Hexagonal VMoSe2Te2 from first principles

This crystal was built from WMoSe2Te2 (P-6m2; itself made from MoTe2 by substitution) by replacing W by V.

We optimised the atoms and lattice with plane-wave rev-vdW-DF2 in VASP, keeping the symmetry. We then ran r2SCAN+rVV10 (VASP) on the result.

Computing times, on virtual CPUs of a shared server
Method | k-points | One run
rev-vdW-DF2 (VASP) | 14×14×3 | 2.5 min on 6 CPUs
r2SCAN+rVV10 (VASP) | 14×14×3 | 11 min on 4 CPUs
One run is the wall time to compute the 6-atom cell from scratch, at fixed geometry with those k-points, plus any analysis of its bands, orbitals and charges, which differs between methods.

The density of states is a broadened average over interpolated bands, and can be 20% or more from the value at the Fermi level itself. The spins were started parallel, and another order may lie lower.

The crystal is hexagonal (P-6m2). Its primitive cell in extended XYZ format, in Å:
6
Lattice="3.4142 0 0 -1.7071 2.9568 0 0 0 13.4706" pbc="T T T"
Se 0 0 5.094
Se 0 0 8.376
Mo 0 1.971 6.735
Te 0 1.971 11.663
Te 0 1.971 1.808
V 0 0 0

Method | Formation energy (eV/atom) | Spin moment per atom (μB) | Volume per atom (Å³) | Density of states at E_F (states/eV per atom)
rev-vdW-DF2 | −0.454 | 0.16 | 22.66 | 0.33
r2SCAN+rVV10 | n/a | 0.17 | n/a | 0.08

It has no band gap in rev-vdW-DF2, and the states at the Fermi level are mainly V d and Te p.